Crystal record: HfZr3Ni4Ga2Sb2 (C2)

This crystal was modelled from Zr2Ni2GaSb (I-42d) by replacing 25% of the Zr by Hf in an ordered pattern.

How was it computed?
The geometry is from HSE06 (VASP, 450 eV cutoff) under symmetry constraints. Values from r2SCAN (VASP) and the machine-learned potential SevenNet-l3i5 follow a separate relaxation.

Computing times, on virtual CPUs of a shared Intel Xeon server
Method | k-points | One run
HSE06 (VASP) | 2×2×2 | 6.5 min on 16 CPUs
r2SCAN (VASP) | 6×6×6 | 9.5 min on 16 CPUs
SevenNet-l3i5 | n/a | under 1 s on 1 CPU
One run is the wall time to compute the 12-atom cell from scratch, at fixed geometry with those k-points, plus any analysis of its bands, orbitals and charges, which differs between methods. Semilocal runs correct the energies, forces and stresses of HSE06 (VASP) for a coarse k-mesh, and a single run's time leaves them out.

The properties listed below are for a state with no moment on Ni. Spin-orbit coupling is left out of the properties listed below, though the crystal holds Sb. The HSE06 k-mesh is coarse, which can put its gap about 0.1 eV off.

Where are the atoms?
{"space_group": "C2 (No. 5)", "abc_angstrom": [8.448, 11.936, 5.974], "angles": [90, 134.98, 90], "sites": [["Ni", "4c", 0.25, 0.6245, 0.0009], ["Ni", "4c", 0.2513, 0.3756, 0.4992], ["Ga", "2b", 0, 0.2493, 0.5], ["Ga", "2a", 0, 0.0001, 0], ["Hf", "2b", 0, 0.0073, 0.5], ["Zr", "2b", 0, 0.4926, 0.5], ["Zr", "2a", 0, 0.2428, 0], ["Zr", "2a", 0, 0.7574, 0], ["Sb", "2b", 0, 0.7501, 0.5], ["Sb", "2a", 0, 0.5001, 0]]}

What does the calculation predict?
Property | HSE06 | r2SCAN | SevenNet-l3i5
Band gap (eV) | 0.71 | 0.64 | n/a
Formation energy (eV/atom) | −0.830 | −0.782 | −0.669
Volume per atom (Å³) | 17.75 | 17.90 | 18.63
Bulk modulus (GPa) | n/a | n/a | 127
Harmonic-mean hole mass (m_e) | n/a | 0.67 | n/a

In HSE06 the gap is direct.

What is known of its stability?
At 0 K, SevenNet-l3i5 finds no imaginary vibration at the zone centre.